Relaxed structures from a DFT study of interstitial P in As2Te3 (C2/m)

They can include metastable forms and reference structures, such as a clean host or a free molecule. Learned potentials proposed many of the starting structures, and made any amorphous part.

A periodic cell (20 As, 1 P and 30 Te atoms, charge +3), relaxed in DD-RSH-CAM:
51
Lattice="-0.8559 0 9.9521 7.3066 -10.0542 0.0239 7.3066 10.0542 0.0239" pbc="T T T"
Te 5.443 -6.041 0.341
Te 5.436 -2 0.337
Te 12.702 0.077 0.521
Te 5.392 1.933 0.495
Te 5.399 6.033 0.536
As 10.076 -4.021 1.192
As 10.081 0.187 1.336
As 2.772 1.822 1.309
As 2.953 -2.064 1.469
As 10.262 4.072 1.49
Te 7.138 -4.022 2.213
Te 7.289 -8.215 2.509
Te 7.281 0.174 2.502
Te 7.447 4.09 2.714
Te 7.45 7.973 2.718
Te 3.525 0.106 3.436
Te 3.648 -4.026 3.453
Te 10.621 -1.957 3.514
Te 10.829 1.907 3.461
Te 3.317 3.965 3.492
As 7.992 -6.015 3.865
As 7.99 -2.025 3.859
As 1.007 -0.029 4.157
As 8.309 2.036 4.174
As 8.433 6.03 4.268
P 9.664 -4.022 4.584
As 5.392 -6.028 5.734
As 5.386 -2.014 5.729
As 5.47 2.042 5.846
As 12.787 -0.033 5.874
As 5.576 6.031 6.012
Te 2.899 -1.982 6.591
Te 10.205 3.987 6.61
Te 10.3 -0.081 6.673
Te 2.987 2.095 6.657
Te 10.376 -4.022 6.936
Te 6.358 -4.018 7.224
Te 6.365 -8.006 7.295
Te 6.357 -0.04 7.291
Te 6.482 3.985 7.453
Te 6.486 8.072 7.456
As 3.65 -0.019 8.442
As 10.961 2.033 8.466
As 3.695 -4.024 8.582
As 3.763 3.857 8.741
As 11.072 -1.845 8.762
Te 8.434 -6.048 9.497
Te 8.435 -1.998 9.492
Te 1.134 -0.102 9.563
Te 8.441 2.107 9.584
Te 8.479 6.03 9.697

A periodic cell (20 As, 1 P and 30 Te atoms, charge +2, net moment 1 μB), relaxed in DD-RSH-CAM:
51
Lattice="-0.8559 0 9.9521 7.3066 -10.0542 0.0239 7.3066 10.0542 0.0239" pbc="T T T"
Te 5.366 6.031 0.239
Te 5.383 -6.018 0.301
Te 5.387 -2.025 0.298
Te 12.622 0.081 0.308
Te 5.32 1.937 0.28
As 10.112 -4.02 1.114
As 10.05 0.141 1.29
As 2.752 1.876 1.262
As 2.885 -2.055 1.434
As 10.186 4.068 1.461
Te 7.604 -7.989 2.876
Te 7.605 -4.021 2.922
Te 7.605 -0.06 2.888
Te 7.625 3.97 2.879
Te 7.629 8.088 2.863
Te 3.776 -4.023 3.318
Te 11.198 -1.921 3.334
Te 3.796 0.058 3.272
Te 11.101 1.947 3.299
Te 3.885 3.926 3.301
P 5.211 6.026 3.676
As 1.361 0.065 4.269
As 8.675 1.94 4.307
As 8.651 6.034 4.324
As 8.73 -5.935 4.373
As 8.734 -2.111 4.377
As 5.172 -5.995 5.685
As 5.175 -2.05 5.684
As 5.242 1.873 5.719
As 12.556 0.133 5.75
As 5.117 6.036 6.066
Te 9.863 -4.029 6.526
Te 2.699 -2.032 6.54
Te 10.066 0.035 6.603
Te 2.755 1.969 6.578
Te 10.002 4.04 6.564
Te 6.185 -4.023 7.17
Te 6.164 -0.109 7.25
Te 6.161 -7.933 7.254
Te 6.291 3.787 7.253
Te 6.306 8.291 7.274
As 3.519 -0.095 8.507
As 10.821 2.107 8.532
As 3.622 3.848 8.527
As 3.548 -4.021 8.567
As 10.939 -1.84 8.564
Te 8.368 -6.062 9.536
Te 8.37 -1.985 9.529
Te 0.955 -0.085 9.593
Te 8.257 2.094 9.613
Te 8.354 6.031 9.69

A periodic cell (20 As, 1 P and 30 Te atoms, charge +1), relaxed in DD-RSH-CAM:
51
Lattice="-0.8559 0 9.9521 7.3066 -10.0542 0.0239 7.3066 10.0542 0.0239" pbc="T T T"
P 7.262 -4.028 0.064
Te 5.439 -6.039 0.243
Te 5.439 -2.004 0.232
Te 12.738 0.042 0.345
Te 5.434 1.967 0.321
Te 5.465 6.036 0.339
As 2.852 -2.095 1.356
As 10.209 0.082 1.444
As 2.91 1.925 1.423
As 10.151 4.099 1.378
As 10.273 -4.019 1.669
Te 7.644 4.01 2.817
Te 7.65 8.055 2.814
Te 7.668 -8.049 2.879
Te 7.703 -4.019 2.89
Te 7.665 0.007 2.87
Te 3.767 -4.026 3.274
Te 11.142 -1.989 3.429
Te 3.865 -0.019 3.352
Te 11.161 2.025 3.371
Te 3.839 4 3.406
As 1.405 -0.005 4.288
As 8.707 2.015 4.309
As 8.667 6.033 4.314
As 8.744 -6.165 4.426
As 8.742 -1.871 4.424
As 5.024 -6.163 5.579
As 5.02 -1.882 5.577
As 12.359 -0.005 5.708
As 5.051 2.018 5.683
As 5.088 6.033 5.683
Te 2.615 -1.993 6.572
Te 2.594 2.028 6.635
Te 9.922 3.999 6.594
Te 9.989 -4.022 6.732
Te 9.899 -0.012 6.656
Te 6.095 -8.049 7.125
Te 6.039 -4.021 7.121
Te 6.094 0.006 7.119
Te 6.119 4.011 7.173
Te 6.12 8.056 7.172
As 3.474 -4.022 8.317
As 3.546 0.101 8.545
As 10.853 1.912 8.571
As 3.607 4.103 8.63
As 10.914 -2.086 8.652
Te 1.027 0.043 9.654
Te 8.326 1.964 9.678
Te 8.286 6.031 9.671
Te 8.332 -6.043 9.774
Te 8.338 -2.006 9.768

A periodic cell (20 As, 1 P and 30 Te atoms, net moment 1 μB), relaxed in DD-RSH-CAM:
51
Lattice="-0.8559 0 9.9521 7.3066 -10.0542 0.0239 7.3066 10.0542 0.0239" pbc="T T T"
P 2.699 -0.042 0.175
Te 5.384 -6.123 0.317
Te 5.595 -2.15 0.41
Te 12.454 -0.006 0.392
Te 5.662 2.093 0.414
Te 5.43 6.132 0.357
As 9.934 -0.109 1.326
As 10.231 -4.094 1.422
As 10.232 3.996 1.433
As 3.057 -2.066 1.463
As 3.18 1.938 1.57
Te 7.765 -8.076 2.792
Te 7.561 -4.145 2.848
Te 7.527 4.119 2.813
Te 7.675 8.114 2.801
Te 7.381 -0.033 2.907
Te 3.825 -4.017 3.411
Te 10.943 -2.018 3.372
Te 10.91 2.023 3.385
Te 3.905 4.086 3.489
Te 3.87 -0.009 3.628
As 8.503 -2.085 4.308
As 1.347 0.006 4.334
As 8.465 2.033 4.287
As 8.633 6.054 4.301
As 8.722 -6.053 4.352
As 4.739 -5.914 5.346
As 12.366 -0.119 5.547
As 5.007 6.016 5.588
As 5.27 -1.998 5.811
As 5.257 2.002 5.806
Te 9.938 -0.019 6.539
Te 6.054 -7.921 6.649
Te 9.903 -4.097 6.666
Te 9.757 4.116 6.658
Te 2.829 -1.95 6.764
Te 2.842 1.953 6.821
Te 6.129 -4.193 7.068
Te 6.412 0.006 7.237
Te 6.187 4.149 7.158
Te 6.146 8.085 7.15
As 3.601 -4.045 8.517
As 10.883 -2.054 8.541
As 10.844 1.969 8.515
As 3.636 3.966 8.614
As 3.844 -0.025 8.772
Te -0.081 0.628 8.842
Te 8.31 -2.149 9.63
Te 8.353 2.045 9.609
Te 8.403 6.188 9.693
Te 8.452 -6.238 9.776

A periodic cell (20 As, 1 P and 30 Te atoms, charge -1), relaxed in DD-RSH-CAM:
51
Lattice="-0.8559 0 9.9521 7.3066 -10.0542 0.0239 7.3066 10.0542 0.0239" pbc="T T T"
P 2.556 -0.021 0.091
Te 5.363 -6.093 0.413
Te 5.524 -2.144 0.412
Te 5.713 2.045 0.369
Te 5.463 6.134 0.355
Te 12.445 -0.062 0.5
As 10.284 -4.133 1.448
As 9.935 -0.134 1.352
As 2.985 -2.018 1.454
As 3.162 1.879 1.5
As 10.191 4.011 1.49
Te 7.784 -8.073 2.691
Te 7.598 8.089 2.809
Te 7.593 -4.11 2.861
Te 7.48 4.103 2.855
Te 7.31 -0.08 3.017
Te 3.758 -3.992 3.361
Te 10.994 -2.029 3.379
Te 10.848 2.018 3.401
Te 3.895 4.078 3.482
Te 3.815 -0.035 3.641
As 8.708 -6.075 4.293
As 1.286 0.013 4.288
As 8.405 2.006 4.327
As 8.587 6.031 4.34
As 8.552 -2.06 4.362
As 4.733 -5.868 5.345
As 12.364 -0.167 5.476
As 5.082 6.039 5.624
As 5.291 -1.978 5.848
As 5.378 1.992 5.854
Te 6.226 -7.897 6.318
Te 9.974 -0.015 6.528
Te 9.761 4.1 6.644
Te 9.972 -4.094 6.686
Te 2.813 -1.955 6.747
Te 2.928 1.979 6.764
Te 6.111 -4.2 7.081
Te 6.246 4.166 7.188
Te 6.186 8.152 7.169
Te 6.436 -0.028 7.311
As 3.52 -4.021 8.505
As 10.844 -2.087 8.514
As 3.696 3.923 8.637
As 10.998 1.93 8.734
Te 7.123 -9.154 8.753
As 3.746 -0.018 8.774
Te 8.321 -2.188 9.643
Te 8.465 2.005 9.573
Te 8.35 6.198 9.688
Te 8.479 -6.246 9.752

A periodic cell (20 As, 1 P and 30 Te atoms, charge -3), relaxed in DD-RSH-CAM:
51
Lattice="-0.8559 0 9.9521 7.3066 -10.0542 0.0239 7.3066 10.0542 0.0239" pbc="T T T"
Te 5.477 -5.96 0.345
Te 5.492 -2.04 0.33
Te 12.591 0.015 0.378
Te 5.488 2.031 0.458
Te 5.116 6.154 0.546
As 9.654 -0.464 1.073
As 2.978 -2.055 1.205
As 10.281 4.088 1.349
As 2.998 1.879 1.484
P 8.315 -2.276 1.742
As 9.654 -4.295 1.854
Te 7.481 8.019 2.576
Te 7.534 4.086 2.83
Te 7.54 -8.186 2.902
Te 7.558 0.483 3.074
Te 7.391 -4.668 3.287
Te 3.663 -3.942 3.38
Te 3.696 -0.051 3.366
Te 11.128 2.096 3.519
Te 11.161 -1.934 3.716
Te 3.73 3.87 3.658
As 8.517 -1.873 4.071
As 1.2 -0.223 4.184
As 8.494 6.149 4.183
As 8.704 2.371 4.506
As 8.595 -6.566 4.702
As 4.975 -6.156 5.415
As 12.539 -0.072 5.52
As 5.141 6.106 5.571
As 5.027 2.139 5.698
As 5.452 -1.892 5.817
Te 2.956 -1.927 6.567
Te 10.17 0.02 6.628
Te 10.067 -4.001 6.684
Te 9.972 4.119 6.678
Te 2.654 1.948 6.835
Te 6.221 -7.909 7.003
Te 6.312 8.049 7.008
Te 6.249 -4.057 7.097
Te 6.171 4.051 7.174
Te 6.356 0.206 7.263
As 3.754 -4.035 8.435
As 11.039 -1.959 8.559
As 3.786 0.091 8.591
As 10.928 1.923 8.57
As 3.548 4.269 8.687
Te 8.332 -1.917 8.884
Te 1.194 0.052 9.582
Te 8.363 2.134 9.565
Te 8.458 6.015 9.564
Te 8.281 -5.915 9.728

A periodic cell (20 As, 1 P and 30 Te atoms, charge -2, net moment 1 μB), relaxed in DD-RSH-CAM:
51
Lattice="-0.8559 0 9.9521 7.3066 -10.0542 0.0239 7.3066 10.0542 0.0239" pbc="T T T"
Te 5.455 -5.943 0.294
Te 5.525 -1.993 0.301
Te 12.528 0.01 0.394
Te 5.461 2.037 0.457
Te 5.063 6.159 0.555
As 9.631 -0.406 1.002
As 2.999 -2.044 1.245
As 10.274 4.128 1.343
As 2.963 1.87 1.495
As 9.572 -4.346 1.811
P 8.308 -2.281 1.762
Te 7.531 7.999 2.625
Te 7.53 -8.213 2.938
Te 7.575 4.04 2.886
Te 7.273 -4.757 3.123
Te 7.615 0.404 3.081
Te 3.696 -3.966 3.34
Te 3.71 -0.023 3.37
Te 11.235 2.089 3.505
Te 3.679 3.907 3.628
Te 11.3 -1.885 3.664
As 8.681 -1.841 4.087
As 1.226 -0.232 4.238
As 8.546 6.107 4.226
As 8.822 2.302 4.513
As 8.558 -6.525 4.674
As 5.026 -6.207 5.483
As 12.518 -0.106 5.508
As 5.195 6.104 5.619
As 5.038 2.171 5.722
As 5.417 -1.876 5.795
Te 2.922 -1.921 6.55
Te 10.148 0.018 6.611
Te 10.084 -3.982 6.664
Te 9.974 4.113 6.658
Te 2.647 1.994 6.814
Te 6.22 -7.917 7.116
Te 6.245 -4.031 7.087
Te 6.29 8.055 7.066
Te 6.316 0.231 7.243
Te 6.175 4.069 7.232
As 3.753 -4.001 8.418
As 11.004 -1.986 8.566
As 3.754 0.125 8.597
As 10.913 1.913 8.568
As 3.53 4.276 8.68
Te 8.281 -1.921 8.855
Te 1.163 0.052 9.599
Te 8.313 2.105 9.576
Te 8.464 6.042 9.572
Te 8.235 -5.924 9.686

A periodic cell (20 As, 1 P and 30 Te atoms, charge -3), relaxed in DD-RSH-CAM:
51
Lattice="-0.8559 0 9.9521 7.3066 -10.0542 0.0239 7.3066 10.0542 0.0239" pbc="T T T"
Te 5.901 -2.006 0.135
Te 5.469 -6.143 0.443
Te 5.463 2.134 0.468
Te 12.587 -0.059 0.644
Te 5.266 6.112 0.641
As 2.903 2.138 1.201
As 10.216 3.894 1.211
As 3.36 -2.002 1.318
As 10.014 -4.023 1.485
As 10.035 0.032 1.467
Te 7.993 8.059 2.317
Te 7.397 -8.164 2.707
Te 7.395 4.154 2.674
Te 7.086 -4.122 2.825
Te 7.09 0.118 2.83
Te 3.759 -4.135 3.515
Te 10.13 -1.999 3.493
Te 3.768 0.126 3.529
Te 3.473 4.143 3.532
Te 10.785 1.905 3.551
P 12.461 -2.064 4.073
As 1.175 -0.106 4.107
As 8.477 6.147 4.111
As 8.249 -6.108 4.203
As 8.255 2.116 4.191
As 7.008 -1.996 4.559
As 4.489 -2.009 5.008
As 12.655 -0.259 5.641
As 5.295 6.19 5.638
As 5.644 -6.363 5.957
As 5.65 2.37 5.975
Te 10.169 -3.945 6.701
Te 10.214 -0.09 6.666
Te 3.109 2.168 6.654
Te 10.414 3.878 6.67
Te 6.448 -4.094 6.985
Te 6.463 0.091 6.972
Te 2.516 -1.994 7.085
Te 6.316 7.985 7.314
Te 6.498 -8.203 7.679
Te 6.502 4.185 7.722
As 4.028 -4.016 8.407
As 4.028 -0.005 8.379
As 10.897 -2.014 8.624
As 11.102 1.858 8.6
As 3.779 4.176 8.624
Te 8.345 -6.041 9.537
Te 8.358 -2.004 9.545
Te 8.345 2.016 9.521
Te 1.421 -0.077 9.616
Te 8.718 6.117 9.654

A periodic cell (20 As and 30 Te atoms), relaxed in HSE06:
50
Lattice="-0.8559 0 9.9521 7.3066 -10.0542 0.0239 7.3066 10.0542 0.0239" pbc="T T T"
Te 5.329 2.009 0.346
Te 5.403 6.029 0.306
Te 5.416 -6 0.371
Te 5.359 -1.997 0.385
Te 12.738 0.047 0.364
As 10.257 -3.931 1.432
As 2.836 -2.011 1.392
As 10.206 0.097 1.417
As 10.222 4.063 1.408
As 2.724 2.018 1.519
Te 7.494 4.012 2.642
Te 7.453 8.012 2.649
Te 7.571 0.029 2.728
Te 7.554 -7.999 2.853
Te 7.629 -3.946 2.952
Te 3.586 -4.038 3.387
Te 11.084 -1.941 3.355
Te 3.577 -0.04 3.4
Te 10.973 2.04 3.373
Te 3.805 4.023 3.367
As 8.409 6.025 4.147
As 1.091 -0.038 4.168
As 8.5 2.056 4.171
As 8.657 -1.915 4.295
As 8.81 -5.748 4.547
As 5.102 6.018 5.649
As 5.15 1.994 5.715
As 5.359 -6.014 5.798
As 5.279 -1.988 5.78
As 12.605 0.026 5.808
Te 9.914 -4.003 6.506
Te 2.822 -2.038 6.596
Te 10.142 0.054 6.634
Te 2.71 1.968 6.626
Te 10.191 4.04 6.608
Te 6.153 4.042 7.113
Te 6.219 7.964 7.138
Te 6.237 0.031 7.219
Te 6.32 -8.023 7.278
Te 6.316 -3.987 7.263
As 3.598 -3.967 8.57
As 3.549 0.002 8.619
As 10.904 2.114 8.559
As 3.505 3.893 8.629
As 10.955 -1.857 8.678
Te 1.042 -0.03 9.633
Te 8.417 2.047 9.601
Te 8.407 6.025 9.608
Te 8.345 -6.03 9.743
Te 8.438 -1.977 9.67

A periodic cell (20 As and 30 Te atoms), relaxed in DD-RSH-CAM:
50
Lattice="-0.8559 0 9.9521 7.3066 -10.0542 0.0239 7.3066 10.0542 0.0239" pbc="T T T"
Te 5.377 2.01 0.329
Te 5.418 6.033 0.321
Te 5.384 -6.026 0.36
Te 5.384 -2.015 0.36
Te 12.684 0.005 0.354
As 2.863 -2.012 1.43
As 10.158 0.002 1.445
As 2.853 2.01 1.419
As 10.228 -4.021 1.469
As 10.171 4.024 1.457
Te 7.549 4.012 2.805
Te 7.547 8.053 2.8
Te 7.6 -8.012 2.87
Te 7.64 -4.022 2.902
Te 7.602 -0.029 2.875
Te 3.706 -4.021 3.372
Te 11.124 -2.001 3.39
Te 3.74 -0.012 3.373
Te 11.051 2.024 3.397
Te 3.819 4.012 3.366
As 1.294 0.001 4.275
As 8.607 2.009 4.305
As 8.552 6.034 4.275
As 8.707 -6.011 4.381
As 8.707 -2.033 4.382
As 5.186 -6.031 5.745
As 5.189 -2.011 5.745
As 5.177 2.002 5.734
As 5.11 6.035 5.692
As 12.482 0.013 5.76
Te 9.971 -4.021 6.61
Te 2.731 -2.023 6.614
Te 10.019 0.022 6.636
Te 2.714 1.991 6.612
Te 10.035 4.037 6.639
Te 6.205 -8.03 7.225
Te 6.22 -4.022 7.225
Te 6.207 -0.01 7.224
Te 6.18 4.036 7.178
Te 6.18 8.031 7.178
As 3.57 -4.02 8.6
As 10.883 -1.979 8.629
As 3.562 -0.021 8.588
As 10.865 2.033 8.612
As 3.573 3.99 8.599
Te 8.374 -6.03 9.707
Te 8.375 -2.014 9.709
Te 1.048 -0.002 9.652
Te 8.353 2.013 9.679
Te 8.361 6.032 9.671

A periodic cell (20 As, 1 P and 30 Te atoms, charge +2, net moment 1 μB), relaxed in HSE06:
51
Lattice="-0.8559 0 9.9521 7.3066 -10.0542 0.0239 7.3066 10.0542 0.0239" pbc="T T T"
Te 5.455 -5.962 0.322
Te 5.389 -2.059 0.315
Te 5.443 5.992 0.273
Te 12.761 0.174 0.407
Te 5.313 1.865 0.364
As 10.242 -3.963 1.129
As 10.168 0.213 1.243
As 2.867 -2.131 1.373
As 2.68 1.819 1.405
As 10.263 4.06 1.411
Te 7.51 3.9 2.542
Te 7.481 7.994 2.539
Te 7.495 -8.106 2.723
Te 7.592 -0.068 2.73
Te 7.582 -3.918 2.957
Te 10.981 1.928 3.325
Te 3.524 -4.046 3.36
Te 11.231 -1.969 3.426
Te 3.581 -0.039 3.352
Te 3.76 3.956 3.387
P 5.103 5.963 3.97
As 1.066 -0.079 4.085
As 8.492 1.988 4.127
As 8.296 5.967 4.053
As 8.682 -1.999 4.334
As 8.695 -5.746 4.506
As 5.307 -5.99 5.698
As 5.279 -1.983 5.709
As 5.161 1.896 5.694
As 12.852 0.101 5.898
As 4.854 6.074 6.263
Te 9.552 -4.14 6.547
Te 2.807 -2.028 6.538
Te 10.331 0.021 6.645
Te 10.138 4.009 6.561
Te 2.722 1.929 6.653
Te 6.165 3.933 7.089
Te 6.246 -3.988 7.183
Te 6.223 -0.028 7.246
Te 6.342 -7.848 7.283
Te 6.572 8.332 7.476
As 3.6 -3.996 8.512
As 3.541 -0.128 8.541
As 10.96 2.183 8.502
As 3.554 3.691 8.628
As 11.16 -1.724 8.667
Te 8.562 -1.985 9.457
Te 8.421 2.098 9.523
Te 0.961 -0.073 9.561
Te 8.411 5.972 9.618
Te 8.386 -6.061 9.689

A periodic cell (20 As, 1 P and 30 Te atoms, charge +3), relaxed in HSE06:
51
Lattice="-0.8559 0 9.9521 7.3066 -10.0542 0.0239 7.3066 10.0542 0.0239" pbc="T T T"
Te 5.259 -2.008 0.293
Te 5.313 -5.938 0.417
Te 5.313 1.916 0.414
Te 12.62 0.017 0.518
Te 5.314 6.019 0.495
As 10.016 -4.198 1.263
As 10.016 0.171 1.261
As 2.74 -2.015 1.375
As 2.813 1.981 1.535
As 10.119 4.053 1.56
Te 7.277 -4.056 2.544
Te 7.271 0.035 2.539
Te 7.4 -8.08 2.708
Te 7.391 4.059 2.7
Te 7.393 8.042 2.771
Te 10.672 -2.012 3.1
Te 10.771 1.936 3.331
Te 3.466 4.092 3.314
Te 3.551 -4.063 3.382
Te 3.552 0.041 3.38
As 8.18 -2.009 3.969
As 8.292 -5.998 4.132
As 8.29 1.976 4.121
As 1.07 -0.006 4.219
As 8.374 6.033 4.237
P 11.394 -2.012 5.432
As 5.322 -2.011 5.766
As 5.442 -6.007 5.852
As 5.437 1.983 5.851
As 13.072 0.002 6.174
As 5.767 6.027 6.152
Te 10.458 -4.067 6.508
Te 2.811 -2.012 6.539
Te 10.455 0.047 6.505
Te 2.923 2.109 6.55
Te 10.23 3.922 6.568
Te 6.309 -3.951 7.293
Te 6.307 -0.069 7.292
Te 6.471 -7.866 7.5
Te 6.467 3.837 7.501
Te 6.61 8.042 7.777
As 3.491 -3.963 8.518
As 3.49 -0.059 8.519
As 10.964 2.237 8.679
As 3.653 3.8 8.66
As 10.98 -2.009 8.857
Te 8.372 -6.098 9.513
Te 8.373 -2.015 9.483
Te 8.374 2.077 9.511
Te 1.016 0.002 9.641
Te 8.322 6.022 9.659

A periodic cell (20 As, 1 P and 30 Te atoms, charge +2, net moment 1 μB), relaxed in DD-RSH-CAM:
51
Lattice="-0.8559 0 9.9521 7.3066 -10.0542 0.0239 7.3066 10.0542 0.0239" pbc="T T T"
Te 5.47 -5.972 0.323
Te 5.412 -2.053 0.318
Te 5.45 5.997 0.291
Te 12.756 0.174 0.414
Te 5.323 1.874 0.373
As 10.222 -3.964 1.147
As 10.129 0.191 1.247
As 2.867 -2.114 1.379
As 2.682 1.839 1.396
As 10.256 4.047 1.428
Te 7.53 3.905 2.576
Te 7.5 8.005 2.574
Te 7.476 -8.086 2.718
Te 7.575 -0.075 2.736
Te 7.583 -3.939 2.929
Te 11 1.912 3.336
Te 3.57 -4.043 3.368
Te 11.233 -1.968 3.418
Te 3.609 -0.02 3.358
Te 3.773 3.933 3.362
P 5.136 5.956 3.944
As 1.079 -0.045 4.108
As 8.341 5.975 4.099
As 8.502 1.971 4.155
As 8.68 -2.025 4.35
As 8.684 -5.788 4.482
As 5.285 -5.994 5.671
As 5.277 -1.973 5.69
As 5.162 1.907 5.68
As 12.842 0.086 5.873
As 4.855 6.095 6.246
Te 9.526 -4.13 6.544
Te 2.796 -2.024 6.534
Te 10.302 0.01 6.63
Te 2.713 1.94 6.647
Te 10.108 4.018 6.558
Te 6.175 3.944 7.101
Te 6.231 -3.991 7.179
Te 6.226 -0.022 7.248
Te 6.334 -7.856 7.27
Te 6.573 8.305 7.46
As 3.595 -3.999 8.515
As 3.55 -0.117 8.534
As 10.961 2.168 8.504
As 3.582 3.72 8.627
As 11.172 -1.734 8.663
Te 8.548 -1.979 9.45
Te 8.392 2.106 9.523
Te 0.947 -0.077 9.56
Te 8.39 5.974 9.629
Te 8.379 -6.067 9.671

A periodic cell (20 As, 1 P and 30 Te atoms, charge +3), relaxed in DD-RSH-CAM:
51
Lattice="-0.8559 0 9.9521 7.3066 -10.0542 0.0239 7.3066 10.0542 0.0239" pbc="T T T"
Te 5.277 -2.01 0.292
Te 5.322 -5.935 0.418
Te 5.324 1.915 0.414
Te 12.625 0.016 0.524
Te 5.32 6.019 0.5
As 9.993 -4.183 1.266
As 9.992 0.158 1.263
As 2.748 -2.014 1.398
As 2.797 1.992 1.533
As 10.102 4.039 1.556
Te 7.27 -4.05 2.534
Te 7.266 0.03 2.53
Te 7.39 -8.083 2.709
Te 7.385 4.062 2.701
Te 7.393 8.042 2.779
Te 10.683 -2.011 3.089
Te 10.763 1.922 3.347
Te 3.459 4.107 3.329
Te 3.558 -4.062 3.391
Te 3.563 0.039 3.391
As 8.177 -2.009 3.985
As 8.275 -5.998 4.146
As 8.272 1.975 4.139
As 1.07 -0.008 4.239
As 8.373 6.035 4.259
P 11.407 -2.012 5.435
As 5.321 -2.011 5.745
As 5.454 -6.013 5.833
As 5.448 1.989 5.831
As 5.773 6.04 6.131
As 13.08 -0.01 6.153
Te 10.448 -4.075 6.51
Te 2.798 -2.011 6.525
Te 10.447 0.056 6.506
Te 2.928 2.115 6.539
Te 10.238 3.915 6.559
Te 6.31 -3.954 7.292
Te 6.309 -0.067 7.289
Te 6.481 -7.876 7.506
Te 6.48 3.848 7.504
Te 6.615 8.042 7.795
As 3.501 -3.975 8.511
As 3.5 -0.047 8.512
As 10.986 2.206 8.691
As 3.678 3.828 8.666
As 10.983 -2.009 8.835
Te 8.362 -6.098 9.504
Te 8.353 -2.014 9.46
Te 8.362 2.076 9.502
Te 1.007 0.008 9.643
Te 8.315 6.018 9.665
